Relaxed structures: Cd5Zn3Se6Te2

In Cd5Zn3Se6Te2, every Zn atom was replaced by Be, Mg or Hg. Each began in the structure of Cd5Zn3Se6Te2, and the atoms and the lattice relaxed within its symmetry.

Cd5Zn3Se6Te2 (R3m), relaxed in PBEsol:
{"group": "R3m", "cell": {"a": 4.239, "c": 84.196}, "sites": [["Cd", "3a", 0, 0, 0.0056], ["Cd", "3a", 0, 0, 0.122], ["Cd", "3a", 0, 0, 0.2493], ["Cd", "3a", 0, 0, 0.4976], ["Cd", "3a", 0, 0, 0.6301], ["Se", "3a", 0, 0, 0.0368], ["Se", "3a", 0, 0, 0.1531], ["Se", "3a", 0, 0, 0.4073], ["Se", "3a", 0, 0, 0.5289], ["Se", "3a", 0, 0, 0.661], ["Se", "3a", 0, 0, 0.7776], ["Te", "3a", 0, 0, 0.2822], ["Te", "3a", 0, 0, 0.9014], ["Zn", "3a", 0, 0, 0.3783], ["Zn", "3a", 0, 0, 0.7487], ["Zn", "3a", 0, 0, 0.8703]]}

Cd5Zn3Se6Te2 (R3m), relaxed in r2SCAN+D3(BJ):
{"group": "R3m", "cell": {"a": 4.247, "c": 84.461}, "sites": [["Cd", "3a", 0, 0, 0.3698], ["Cd", "3a", 0, 0, 0.5024], ["Cd", "3a", 0, 0, 0.7507], ["Cd", "3a", 0, 0, 0.8781], ["Cd", "3a", 0, 0, 0.9943], ["Se", "3a", 0, 0, 0.2225], ["Se", "3a", 0, 0, 0.3389], ["Se", "3a", 0, 0, 0.4712], ["Se", "3a", 0, 0, 0.5927], ["Se", "3a", 0, 0, 0.847], ["Se", "3a", 0, 0, 0.9631], ["Te", "3a", 0, 0, 0.0987], ["Te", "3a", 0, 0, 0.7179], ["Zn", "3a", 0, 0, 0.1297], ["Zn", "3a", 0, 0, 0.2513], ["Zn", "3a", 0, 0, 0.6216]]}

Cd5Be3Se6Te2 (R3m), relaxed in PBEsol:
{"group": "R3m", "cell": {"a": 4.098, "c": 82.9}, "sites": [["Be", "3a", 0, 0, 0.3807], ["Be", "3a", 0, 0, 0.748], ["Be", "3a", 0, 0, 0.8699], ["Cd", "3a", 0, 0, 0.0085], ["Cd", "3a", 0, 0, 0.1204], ["Cd", "3a", 0, 0, 0.2485], ["Cd", "3a", 0, 0, 0.498], ["Cd", "3a", 0, 0, 0.6311], ["Se", "3a", 0, 0, 0.04], ["Se", "3a", 0, 0, 0.1516], ["Se", "3a", 0, 0, 0.4072], ["Se", "3a", 0, 0, 0.5295], ["Se", "3a", 0, 0, 0.6622], ["Se", "3a", 0, 0, 0.7743], ["Te", "3a", 0, 0, 0.2814], ["Te", "3a", 0, 0, 0.8988]]}

Cd5Mg3Se6Te2 (R3m), relaxed in PBEsol:
{"group": "R3m", "cell": {"a": 4.342, "c": 84.867}, "sites": [["Cd", "3a", 0, 0, 0.3706], ["Cd", "3a", 0, 0, 0.5027], ["Cd", "3a", 0, 0, 0.75], ["Cd", "3a", 0, 0, 0.8771], ["Cd", "3a", 0, 0, 0.9963], ["Mg", "3a", 0, 0, 0.1297], ["Mg", "3a", 0, 0, 0.2507], ["Mg", "3a", 0, 0, 0.6232], ["Se", "3a", 0, 0, 0.2204], ["Se", "3a", 0, 0, 0.3397], ["Se", "3a", 0, 0, 0.4715], ["Se", "3a", 0, 0, 0.5928], ["Se", "3a", 0, 0, 0.846], ["Se", "3a", 0, 0, 0.9652], ["Te", "3a", 0, 0, 0.0968], ["Te", "3a", 0, 0, 0.7172]]}

Cd5Hg3Se6Te2 (R3m), relaxed in PBEsol:
{"group": "R3m", "cell": {"a": 4.387, "c": 85.889}, "sites": [["Cd", "3a", 0, 0, 0.0022], ["Cd", "3a", 0, 0, 0.1239], ["Cd", "3a", 0, 0, 0.2503], ["Cd", "3a", 0, 0, 0.4973], ["Cd", "3a", 0, 0, 0.6289], ["Hg", "3a", 0, 0, 0.376], ["Hg", "3a", 0, 0, 0.7501], ["Hg", "3a", 0, 0, 0.8713], ["Se", "3a", 0, 0, 0.0329], ["Se", "3a", 0, 0, 0.1546], ["Se", "3a", 0, 0, 0.4069], ["Se", "3a", 0, 0, 0.5281], ["Se", "3a", 0, 0, 0.6594], ["Se", "3a", 0, 0, 0.7811], ["Te", "3a", 0, 0, 0.2827], ["Te", "3a", 0, 0, 0.9041]]}

Cd5Hg3Se6Te2 (R3m), relaxed in r2SCAN+D3(BJ):
{"group": "R3m", "cell": {"a": 4.402, "c": 86.088}, "sites": [["Cd", "3a", 0, 0, 0.0023], ["Cd", "3a", 0, 0, 0.1238], ["Cd", "3a", 0, 0, 0.2502], ["Cd", "3a", 0, 0, 0.4972], ["Cd", "3a", 0, 0, 0.629], ["Hg", "3a", 0, 0, 0.376], ["Hg", "3a", 0, 0, 0.7501], ["Hg", "3a", 0, 0, 0.8713], ["Se", "3a", 0, 0, 0.033], ["Se", "3a", 0, 0, 0.1546], ["Se", "3a", 0, 0, 0.407], ["Se", "3a", 0, 0, 0.528], ["Se", "3a", 0, 0, 0.6595], ["Se", "3a", 0, 0, 0.7812], ["Te", "3a", 0, 0, 0.2827], ["Te", "3a", 0, 0, 0.9041]]}
